Ba7PbSi4O16 (Pm)

Ba7PbSi4O16 was modelled from Ba2SiO4 (Pnma) by replacing 12.5% of the Ba by Pb in an ordered pattern.

How was it computed?
VASP relaxed the cell in r2SCAN, with PBE PAW potentials (O, Si, Ba_sv_GW, Pb_d), a 520 eV cutoff, Gaussian smearing of 0.02 eV. That geometry also served for the hybrid HSE06 (VASP).

Computing times, on virtual CPUs of a shared Intel Xeon server
Method | k-points | One run
r2SCAN (VASP) | 3×4×2 | not given
r2SCAN (GPAW) | 3×4×2 | 34 min on 8 CPUs
SCAN+rVV10 (VASP) | 3×4×2 | not given
HSE06 (VASP) | 2×2×1 | not given
One run is the wall time to compute the 28-atom cell from scratch, at fixed geometry with those k-points, plus any analysis of its bands, orbitals and charges, which differs between methods.

Spin-orbit coupling is left out of the properties listed below, though the crystal holds Pb.

Where are the atoms?
The crystal is monoclinic (Pm). Its primitive cell in extended XYZ format, in Å:
28
Lattice="7.4955 0 0.0148 0 5.7826 0 0.0202 0 10.1926" pbc="T T T"
O 5.203 1.446 9.489
O 2.315 4.337 0.7
O 6.035 4.337 4.396
O 1.57 1.446 5.903
O 7.438 1.446 0.83
O 0.158 4.337 9.248
O 3.794 4.337 5.926
O 3.667 1.446 4.164
O 5.226 0.104 1.557
O 2.386 5.69 8.633
O 6.009 5.673 6.671
O 1.407 0.106 3.633
O 1.407 2.786 3.633
O 6.009 3.001 6.671
O 2.386 2.984 8.633
O 5.226 2.787 1.557
Si 5.805 1.446 0.827
Si 1.781 4.337 9.343
Si 5.421 4.337 5.927
Si 2.049 1.446 4.315
Pb 3.719 1.446 7.14
Ba 3.683 4.337 3.121
Ba 7.438 4.337 2
Ba 0.049 1.446 8.201
Ba 6.238 1.446 4.289
Ba 1.204 4.337 5.976
Ba 5.013 4.337 9.264
Ba 2.585 1.446 0.856

What does the calculation predict?
Property | Method and value
Band gap (eV) | r2SCAN gives 4.94, HSE06 gives 5.76
Formation energy (eV/atom) | r2SCAN gives −3.145
Volume per atom (Å³) | r2SCAN gives 15.78

In r2SCAN the valence edge is mainly O p.

What is known of its stability?
At 0 K, the machine-learned potential MACE-MPA-0 finds it unstable, with imaginary vibration at the zone centre (down to 46i cm⁻¹). Its r2SCAN energy of mixing from Ba2SiO4 and Pb2SiO4 in the Pnma structure is +4 meV/atom.